Sr2CaRuO6 (Fm-3m)

This crystal was built from Ba2CaRuO6 (Fm-3m) by replacing Ba by Sr.

Our DFT code relaxed the cell in r2SCAN, with our DFT code's soft PAW datasets, plane waves to 500 eV, Gaussian smearing of 0.1 eV. A copy was also relaxed with the hybrid HSE06 (our DFT code) and PBEsol (our DFT code).

Computing times, on virtual CPUs of a shared AMD EPYC server
Method | k-points | One run
r2SCAN (our DFT code) | 7×7×7 | 42 s on 1 CPU
PBEsol (our DFT code) | 7×7×7 | 25 s on 1 CPU
r2SCAN+D3(BJ) (our DFT code) | 7×7×7 | 28 s on 1 CPU
OFR2 (VASP) | 7×7×7 | not given
HSE06 (our DFT code) | 7×7×7 | 49 s on 8 CPUs
HSEsol (our DFT code) | 7×7×7 | 37 s on 8 CPUs
PBEsol+DMFT (w2dynamics) | 10×10×10 | not given
One run is the wall time to compute the 10-atom cell from scratch, at fixed geometry with those k-points, plus any analysis of its bands, orbitals and charges, which differs between methods. DMFT's k-points and times are for primitive cells, which can have fewer atoms, and one run covers its bands and all the iterations of its loop.

A machine-learned potential finds that this structure, once disturbed, distorts and gains at least 41 meV per atom. r2SCAN tends to overstate a metal's moments. HSE06 tends to make a metal's bands too wide and its moments too large, so a GGA is often nearer to measurement. The density of states is a broadened average over interpolated bands, and can be 20% or more from the value at the Fermi level itself. Bulk Sr2CaRuO6 was computed with parallel spins. At its relaxed geometry under PBEsol, the lower of two antiparallel starts ends about 25 meV per magnetic atom lower, so the moment, gap and stability given are not the ground state's.

Cubic, Fm-3m (No. 225), with a = 8.196 Å
O 24e (0, 0, 0.269)
Ca 4a (0, 0, 0)
Ru 4b (0, 0, 1/2)
Sr 8c (1/4, 1/4, 1/4)

Property | Method and value
Formation energy (eV/atom) | r2SCAN gives −2.363, HSE06 gives −2.089, PBEsol gives −2.215
Spin moment per atom (μB) | r2SCAN gives 0.20, HSE06 gives 0.20, PBEsol gives 0.19
Volume per atom (Å³) | r2SCAN gives 13.76, HSE06 gives 13.68, PBEsol gives 13.54
Bulk modulus (GPa) | r2SCAN gives 127, PBEsol gives 125
Density of states within 0.4 eV of E_F (states/eV per atom) | r2SCAN gives 0.31, HSE06 gives 0.27, PBEsol gives 0.39

It has no band gap in r2SCAN, and the states at the Fermi level are mainly O p and Ru d. It has none in HSE06 or HSEsol either. Local-orbital LDA in the program SIESTA disagrees on the spin moment per atom, giving 0.00 μB. Dynamical mean-field theory (PBEsol+DMFT in w2dynamics; U = 4.8 eV and J = 0.62 eV on Ru d; a static U of 8 eV on O p) describes the paramagnet at 600 K. Such results depend on U and J, and some true Mott insulators stay metals. The paramagnet is a metal whose quasiparticles are damped, so its mass enhancement is rough. It has a mass enhancement of 2.1 and unscreened d moments of up to 1.3 μB.

At 0 K, PBEsol finds it unstable in this magnetic order.